SnGe3PbC5 (R3m)

SnGe3PbC5 was derived from SnGe3Si6 (R3m; itself made from Si by substitution) by replacing Si by C, then replacing 16.7% of the C by Pb in an ordered pattern.

How was it computed?
Our DFT code relaxed the cell in r2SCAN+rVV10, with our DFT code's soft PAW datasets, plane waves to 500 eV, Gaussian smearing of 0.1 eV. A copy was also relaxed with rVV10 (our DFT code).

Computing times, on virtual CPUs of a shared AMD EPYC server
Method | k-points | One run
r2SCAN+rVV10 (our DFT code) | 13×13×13 | 3 min on 2 CPUs
r2SCAN+rVV10 (VASP) | 13×13×13 | not given
rVV10 (our DFT code) | 13×13×13 | 2.3 min on 2 CPUs
HSE06 (our DFT code) | 12×12×12 | 2.8 min on 16 CPUs
One run is the wall time to compute the 10-atom cell from scratch, at fixed geometry with those k-points, plus any analysis of its bands, orbitals and charges, which differs between methods.

An atom moved by 1.6 Å as the cell relaxed, so its bonds may not be those that it was built with. The cell's proportions changed by 22% as it relaxed. A machine-learned potential finds that this structure, once disturbed, distorts and gains at least 154 meV per atom. The formation energy's elemental references include diamond-cubic C. The density of states is a broadened average over interpolated bands, and can be 20% or more from the value at the Fermi level itself.

Where are the atoms?
data_SnGe3PbC5
_symmetry_space_group_name_H-M 'R3m'
_symmetry_Int_Tables_number 160
_cell_length_a 2.907
_cell_length_b 2.907
_cell_length_c 56.763
_cell_angle_alpha 90
_cell_angle_beta 90
_cell_angle_gamma 120
loop_
_atom_site_label
_atom_site_fract_x
_atom_site_fract_y
_atom_site_fract_z
Pb1 0 0 0.0882
C1 0 0 0.4723
C2 0 0 0.1311
C3 0 0 0.8546
C4 0 0 0.2237
C5 0 0 0.8813
Ge1 0 0 0.5072
Ge2 0 0 0.6409
Ge3 0 0 0.2597
Sn1 0 0 0.691

What does the calculation predict?
Method | Formation energy (eV/atom) | Volume per atom (Å³) | Density of states within 0.4 eV of E_F (states/eV per atom)
r2SCAN+rVV10 | 0.881 | 13.84 | 0.21
rVV10 | 0.860 | 14.73 | 0.25

It has no band gap in r2SCAN+rVV10. It has none in HSE06 either.

What is known of its stability?
In r2SCAN+rVV10 it is unstable against its elements.